PrCrSe3 (Pnma)

The starting structure is Materials Project mp-861512.

VASP relaxed the atoms and the lattice in PBE, with PBE PAW potentials (Cr_pv, Se, Pr_3), a 520 eV cutoff, Gaussian smearing of 0.05 eV and 3×6×2 k-points along the computed cell's own vectors. The spins are collinear and spin–orbit coupling is left out, so no moment has an orbital part. An atom's moment is the part within a sphere round it, so the atoms' moments needn't add up to the cell's. In a test, such moments on V to Ni lay typically 0.2 to 0.4 μB from measured ordered moments. In a test, a search of spin orders like the one below ended with antiparallel spins for three in four known antiferromagnets, and with parallel ones for seven in eight ferromagnets.

Computing times, on virtual CPUs of a shared Intel Xeon server
Method | k-points | Work | Runs | Total CPU time
PBE (VASP) | 3×6×2 | 1 cell of 20 atoms, relaxed | 8 | 5.1 h
A total includes any relaxation, mostly from another method's geometry, and further runs for band edges, spin states, other properties or references, whose cells and meshes can differ.

The 4f electrons of Pr are frozen in the core, as in Pr³⁺, so no computed moment includes theirs. By Hund's rules the free ion has 3.2 μB, from spin and orbit together, and a crystal's field can lower that. The PBE formation energy is against the pure elements, each relaxed by the same method. It includes the fitted corrections of Wang et al. (2021) that the Materials Project uses: −0.472 eV for each Se. In a test on known compounds, such values lay typically 0.05 eV per atom from measured enthalpies, and over 0.18 in one case of ten. It doesn't show whether the crystal is stable against other compounds.

The crystal is orthorhombic (Pnma). Its 20-atom cell in fractional coordinates:
a, b, c = 8.077, 3.965, 13.91 Å; α, β, γ = 90°, 90°, 90°
Cr 0.1518 0.25 0.0495
Cr 0.3482 0.75 0.5495
Cr 0.6518 0.25 0.4505
Cr 0.8482 0.75 0.9505
Se 0.4831 0.75 0.3878
Se 0.5169 0.25 0.6122
Se 0.9831 0.75 0.1122
Se 0.3074 0.25 0.2082
Se 0.1926 0.75 0.7082
Se 0.8074 0.25 0.2918
Se 0.6926 0.75 0.7918
Se 0.1599 0.25 0.4972
Se 0.3401 0.75 0.9972
Se 0.6599 0.25 0.0028
Se 0.8401 0.75 0.5028
Se 0.0169 0.25 0.8878
Pr 0.4025 0.25 0.8297
Pr 0.0975 0.75 0.3297
Pr 0.9025 0.25 0.6703
Pr 0.5975 0.75 0.1703

Spin moments in μB, without the 4f electrons of Pr, in the same order of atoms:
PBE: 2.91 2.91 −2.91 −2.91 0.05 −0.05 −0.05 −0.03 −0.03 0.03 0.03 −0.05 −0.05 0.05 0.05 0.05 0.00 0.00 0.00 0.00

Property | Method and value
Net spin moment of the 20-atom cell, without the 4f electrons of Pr | PBE gives 0.00 μB
Formation energy | PBE gives −1.502 eV/atom
Volume | PBE gives 22.27 Å³ per atom

In PBE the state given has antiparallel spins that cancel, and a gap at the computed k-points. Its spins started with sizes of 4 μB on Cr. The crystal was first relaxed from a start with parallel spins, and two other patterns of signs were then tried at that geometry. The lower lay 3 meV per atom of Cr below the first state, so it was relaxed in its turn and is the one given. The first had parallel spins, with a net moment of 11.99 μB for this cell. So small a difference leaves the true order open. The relaxation kept the symmetry of the atoms and their starting spins. Any distortions of under 0.02 Å were then averaged out.